Crystal record: TiGe3 (I4/mmm)

This crystal was built from TiGa3 (I4/mmm) by replacing Ga by Ge.

How was it computed?
Structure relaxed by PBEsol in a DFT program. Relaxed separately: the machine-learned potential PET-OMat-S.

Computing times, on virtual CPUs of a shared Intel Xeon (Granite Rapids) server
Method | k-points | Work | Runs | Total CPU time
PBEsol | 10×10×10 | 5 cells of 4 atoms, relaxed, some with phonons, elastic constants, plasma energy and resistivity | 76 | 7.6 h
r2SCAN | 10×10×10 | 5 cells of 4 atoms, relaxed, some with phonons, elastic constants and resistivity | 37 | 93 h
PET-OMat-S | n/a | 5 cells of 4 atoms, relaxed, some with phonons and elastic constants | 61 | 0.4 min
This crystal was computed as one of a series. A total includes any relaxation, mostly from another method's geometry, and further runs for band edges, spin states, other properties or references, whose cells and meshes can differ.

A machine-learned potential finds that this structure, once disturbed, distorts and gains at least 129 meV per atom. The plasma energy is the unscreened one, from the bands' slopes on the Fermi surface, which was sampled on a fine grid of its own, and not on the k-mesh. It is not the plasmon's energy, which is shifted by transitions between bands. Among metals that have been measured, Drude fits to optical data mostly come within 10% of such values for simple and noble metals. They are up to about 40% lower for transition metals and their compounds, and lower still for strongly correlated ones. The mean over directions is a root mean square. The product ρλ of resistivity and mean free path follows from the Fermi surface alone, which was sampled on a fine grid of its own, and not on the k-mesh. It assumes one mean free path λ for all electrons, and gives neither ρ nor λ by itself. The smaller it is, the less resistivity a thin film's or wire's surfaces add. As a guide to real films it is rough: among metals that have been measured, fits to resistivity against thickness match it for some, and are larger for most, at times tenfold. The mean over directions is a harmonic one.

Where are the atoms?
The crystal is tetragonal, I4/mmm (No. 139), with a = 3.811 Å, c = 9.094 Å. Its sites are Ti 2a (0, 0, 0); Ge 4d (0, 1/2, 1/4), 2b (0, 0, 1/2).

What does the calculation predict?
Property | Method and value
Formation energy (eV/atom) | PBEsol gives −0.135, PET-OMat-S gives −0.063
Volume per atom (Å³) | PBEsol gives 16.51, PET-OMat-S gives 17.18
Drude plasma energy (mean over directions), in eV | PBEsol gives 5.82
Resistivity times mean free path, ρλ (mean over directions), in 10⁻¹⁶ Ω m² | PBEsol gives 9.2

It has no band gap in PBEsol, and the states at the Fermi level are mainly Ti d and Ge p.

What is known of its stability?
At 0 K, PBEsol finds it unstable against strain.